Relaxed structures: CsBr3

Films of CsBr3 were cut with (001) or (010) faces. Each has the bulk's composition, and bare surfaces. The in-plane lattice was held at the bulk's, and all atoms relaxed.

The (001) surface of CsBr3 (Pnma), 14.3 Å film, relaxed in HSE06:
24
Lattice="10.3234 0 0 0 6.8068 0 0 0 27.1243" pbc="T T F"
Br 5.614 5.105 6.46
Br 8.669 1.702 7.547
Br 3.746 5.105 7.973
Cs 2.007 1.702 8.652
Br 6.723 1.702 9.236
Cs 8.295 5.105 9.18
Br 1.604 5.105 9.696
Br 4.864 1.702 10.94
Br 9.718 1.702 11.372
Br 6.947 5.105 12.561
Br 1.317 1.702 12.917
Cs 3.248 5.105 13.026
Cs 7.075 1.702 14.099
Br 9.007 5.105 14.207
Br 3.377 1.702 14.563
Br 0.606 5.105 15.752
Br 5.459 5.105 16.184
Br 8.719 1.702 17.428
Cs 2.029 1.702 17.944
Br 3.6 5.105 17.889
Cs 8.316 5.105 18.472
Br 6.577 1.702 19.151
Br 1.655 5.105 19.577
Br 4.71 1.702 20.665

The (001) surface of CsBr3 (Pnma), 14.3 Å film, relaxed in PBEsol:
24
Lattice="9.8824 0 0 0 6.5463 0 0 0 27.1243" pbc="T T F"
Br 5.426 4.91 6.572
Br 8.224 1.637 7.568
Br 3.575 4.91 8.168
Cs 1.915 1.637 8.681
Cs 7.878 4.91 9.233
Br 6.336 1.637 9.324
Br 1.504 4.91 9.87
Br 4.538 1.637 11.114
Br 9.169 1.637 11.259
Br 6.671 4.91 12.571
Br 1.195 1.637 12.866
Cs 3.08 4.91 13.067
Cs 6.802 1.637 14.058
Br 8.687 4.91 14.259
Br 3.211 1.637 14.554
Br 0.713 4.91 15.866
Br 5.344 4.91 16.011
Br 8.378 1.637 17.254
Br 3.546 4.91 17.8
Cs 2.005 1.637 17.891
Cs 7.967 4.91 18.444
Br 6.308 1.637 18.956
Br 1.658 4.91 19.557
Br 4.456 1.637 20.553

The (001) surface of CsBr3 (Pnma), 14.3 Å film, relaxed in r2SCAN:
24
Lattice="10.0643 0 0 0 6.6337 0 0 0 27.1243" pbc="T T F"
Br 5.506 4.975 6.476
Br 8.329 1.658 7.479
Br 3.66 4.975 8.081
Cs 1.934 1.658 8.557
Br 6.404 1.658 9.233
Cs 8.023 4.975 9.184
Br 1.536 4.975 9.798
Br 4.6 1.658 11.034
Br 9.36 1.658 11.261
Br 6.814 4.975 12.552
Br 1.2 1.658 12.883
Cs 3.151 4.975 13.033
Cs 6.914 1.658 14.091
Br 8.864 4.975 14.242
Br 3.25 1.658 14.572
Br 0.704 4.975 15.864
Br 5.464 4.975 16.09
Br 8.528 1.658 17.326
Cs 2.041 1.658 17.94
Br 3.66 4.975 17.892
Cs 8.13 4.975 18.567
Br 6.404 1.658 19.043
Br 1.735 4.975 19.646
Br 4.559 1.658 20.648

The (010) surface of CsBr3 (Pnma), 13.1 Å film, relaxed in HSE06:
32
Lattice="9.7166 0 0 0 10.3234 0 0 0 22.8193" pbc="T T F"
Br 5.319 1.492 6.212
Br 7.601 4.789 6.163
Br 9.256 6.654 6.212
Br 6.973 9.951 6.163
Br 3.599 3.451 6.283
Br 1.259 8.613 6.283
Cs 0.285 1.89 6.419
Cs 4.574 7.052 6.419
Cs 5.244 3.24 9.636
Cs 9.331 8.402 9.636
Br 2.615 0.504 9.738
Br 0.624 3.816 9.75
Br 2.244 5.666 9.738
Br 4.234 8.978 9.75
Br 8.618 1.8 9.767
Br 5.957 6.962 9.767
Br 5.483 1.345 13.07
Br 3.76 3.362 13.052
Br 7.473 4.658 13.081
Br 9.092 6.507 13.07
Br 1.098 8.523 13.052
Br 7.102 9.819 13.081
Cs 0.385 1.921 13.184
Cs 4.473 7.083 13.184
Cs 5.143 3.272 16.4
Cs 9.432 8.433 16.4
Br 8.458 1.711 16.536
Br 6.117 6.873 16.536
Br 0.461 3.669 16.608
Br 4.398 8.831 16.608
Br 2.743 0.373 16.656
Br 2.115 5.535 16.656

The (010) surface of CsBr3 (Pnma), 13.1 Å film, relaxed in PBEsol:
32
Lattice="9.5182 0 0 0 9.8824 0 0 0 22.8193" pbc="T T F"
Br 5.296 1.427 6.444
Br 3.549 3.353 6.417
Br 8.981 6.369 6.444
Br 1.21 8.294 6.417
Br 7.285 4.511 6.492
Br 6.992 9.452 6.492
Cs 0.285 1.911 6.609
Cs 4.474 6.852 6.609
Cs 5.114 3.129 9.692
Cs 9.164 8.07 9.692
Br 2.447 0.622 9.806
Br 8.399 1.763 9.845
Br 0.63 3.719 9.827
Br 2.312 5.563 9.806
Br 5.878 6.704 9.845
Br 4.129 8.661 9.827
Br 5.389 1.222 12.992
Br 3.64 3.179 12.975
Br 7.206 4.319 13.013
Br 8.888 6.163 12.992
Br 1.119 8.12 12.975
Br 7.071 9.26 13.013
Cs 0.354 1.812 13.127
Cs 4.405 6.753 13.127
Cs 5.044 3.03 16.211
Cs 9.233 7.971 16.211
Br 2.526 0.43 16.327
Br 2.233 5.371 16.327
Br 8.308 1.588 16.402
Br 0.537 3.514 16.375
Br 5.969 6.529 16.402
Br 4.222 8.455 16.375
